Relaxed structures: IrAl

In IrAl, every Ir atom was replaced by Co or Ru. Each began in the structure of IrAl, and the atoms and the lattice relaxed within its symmetry.

CoAl (Pm-3m), held on the lattice of IrAl, spin-polarized, relaxed in optB86b-vdW (VASP):
{"group": "Pm-3m", "cell": {"a": 3.006}, "sites": [["Al", "1a", 0, 0, 0], ["Co", "1b", 0.5, 0.5, 0.5]]}
